Relaxed structures: Hf2ZrTiN4

In Hf2ZrTiN4, one N atom in 16 (next to 2 Hf, 2 Ti and 2 Zr) was replaced by C, O or Se. All runs used one cell of 32 atoms, in which the atoms and the lattice relaxed.

C substituting for N (next to 2 Hf, 2 Ti and 2 Zr) in Hf2ZrTiN4 (I4/mmm), 1 in 16, relaxed in PBEsol (VASP):
{"group": "Fmmm", "cell": {"a": 8.911, "b": 8.921, "c": 17.824}, "sites": [["C", "4a", 0, 0, 0], ["Hf", "8i", 0, 0, 0.125], ["Hf", "8i", 0, 0, 0.3757], ["Hf", "16j", 0.25, 0.25, 0.1251], ["N", "4b", 0, 0, 0.5], ["N", "8e", 0.25, 0.25, 0], ["N", "8f", 0.25, 0.25, 0.25], ["N", "8i", 0, 0, 0.2509], ["N", "16m", 0, 0.2493, 0.3723], ["N", "16n", 0.2492, 0, 0.3775], ["Ti", "8c", 0, 0.25, 0.25], ["Ti", "8g", 0.2405, 0, 0], ["Zr", "8d", 0.25, 0, 0.25], ["Zr", "8h", 0, 0.2497, 0.5]]}

O substituting for N (next to 2 Hf, 2 Ti and 2 Zr) in Hf2ZrTiN4 (I4/mmm), 1 in 16, relaxed in PBEsol (VASP):
{"group": "Fmmm", "cell": {"a": 8.904, "b": 8.931, "c": 17.769}, "sites": [["Hf", "8i", 0, 0, 0.1288], ["Hf", "8i", 0, 0, 0.3738], ["Hf", "16j", 0.25, 0.25, 0.1246], ["N", "4b", 0, 0, 0.5], ["N", "8e", 0.25, 0.25, 0], ["N", "8f", 0.25, 0.25, 0.25], ["N", "8i", 0, 0, 0.2494], ["N", "16m", 0, 0.2484, 0.1215], ["N", "16n", 0.2489, 0, 0.1275], ["O", "4a", 0, 0, 0], ["Ti", "8d", 0.25, 0, 0.25], ["Ti", "8h", 0, 0.2302, 0.5], ["Zr", "8c", 0, 0.25, 0.25], ["Zr", "8g", 0.245, 0, 0.5]]}

Se substituting for N (next to 2 Hf, 2 Ti and 2 Zr) in Hf2ZrTiN4 (I4/mmm), 1 in 16, relaxed in PBEsol (VASP):
{"group": "Fmmm", "cell": {"a": 8.98, "b": 9.063, "c": 18.087}, "sites": [["Hf", "8i", 0, 0, 0.1391], ["Hf", "8i", 0, 0, 0.3733], ["Hf", "16j", 0.25, 0.25, 0.1246], ["N", "4b", 0, 0, 0.5], ["N", "8e", 0.25, 0.25, 0], ["N", "8f", 0.25, 0.25, 0.25], ["N", "8i", 0, 0, 0.2549], ["N", "16m", 0, 0.2499, 0.1281], ["N", "16n", 0.2492, 0, 0.123], ["Se", "4a", 0, 0, 0], ["Ti", "8c", 0, 0.25, 0.25], ["Ti", "8g", 0.2235, 0, 0.5], ["Zr", "8d", 0.25, 0, 0.25], ["Zr", "8h", 0, 0.2285, 0.5]]}
